Computed properties of Cs2AuH5 (I4mm)

The starting structure is a calculated one from the Alexandria database (agm003470391).

Structure relaxed by r2SCAN in our DFT code. Also run on that structure: the hybrid HSE06 (VASP) and PBEsol+SOC (VASP). Relaxed separately: PBEsol (our DFT code).

Computing times, on virtual CPUs of a shared AMD EPYC server
Method | k-points | One run
r2SCAN (our DFT code) | 5×5×5 | 34 s on 1 CPU
PBEsol (our DFT code) | 5×5×5 | 24 s on 1 CPU
PBEsol+SOC (VASP) | 5×5×5 | not given
rSCAN (Quantum ESPRESSO) | 5×5×5 | not given
MGGAC (VASP) | 5×5×5 | not given
HISS (our DFT code) | 3×3×3 | 32 s on 1 CPU
HSE06 (VASP) | 3×3×3 | not given
RPA@r2SCAN (VASP) | n/a | not given
One run is the wall time to compute the 8-atom cell from scratch, at fixed geometry with those k-points, plus any analysis of its bands, orbitals and charges, which differs between methods. The RPA's time for a cell covers about twenty starts of its program, on the primitive cell and several k-meshes, which count as one run.

The crystal is tetragonal (I4mm). Its primitive cell in fractional coordinates:
a, b, c = 6.469, 6.469, 6.469 Å; α, β, γ = 121.95°, 121.95°, 86.66°
H 0.0331 0.0331 0
H 0.4377 0.4377 0.3671
H 0.4377 0.0706 0
H 0.0706 0.0706 0.6329
H 0.0706 0.4377 0
Cs 0.5004 0.0004 0.5
Cs 0.0004 0.5004 0.5
Au 0.2389 0.2389 0

Property | Method and value
Band gap (eV) | r2SCAN gives 1.67, HSE06 gives 2.28, PBEsol gives 1.32, PBEsol+SOC gives 1.42
Formation energy (eV/atom) | r2SCAN gives −0.222, PBEsol gives −0.211
Volume per atom (Å³) | r2SCAN gives 23.18, PBEsol gives 22.26
Mean static permittivity | r2SCAN gives 5.9, PBEsol gives 6.4
Bulk modulus (GPa) | PBEsol gives 12
Harmonic-mean electron mass (m_e) | r2SCAN gives 0.783, PBEsol gives 0.749, PBEsol+SOC gives 0.780
Harmonic-mean hole mass (m_e) | r2SCAN gives 1.50, PBEsol gives 1.26, PBEsol+SOC gives 1.34
Long-wavelength refractive index | r2SCAN gives 1.72, PBEsol gives 1.81
Shear modulus (GPa) | PBEsol gives 5
Debye temperature from elasticity (K) | PBEsol gives 128

In r2SCAN the gap is direct. The cohesive energies that follow leave out zero-point motion and spin-orbit coupling. Auxiliary-field quantum Monte Carlo (AFQMC, in our DFT code with VASP) gives a cohesive energy of 2.26 ± 0.07 eV/atom at the r2SCAN geometry, while PBEsol gives 2.31, r2SCAN gives 2.27, Hartree-Fock gives 1.37 and the RPA on Hartree-Fock's orbitals gives 2.04.

At 0 K, r2SCAN finds no imaginary vibration at the zone centre. The RPA's numerical error is about 5 meV per atom in a crystal with a clear gap and 15 in one without, or at times three times that, so it doesn't resolve smaller differences. In RPA@r2SCAN (VASP), at the r2SCAN geometry, this crystal's formation energy from the elements is −0.135 eV/atom.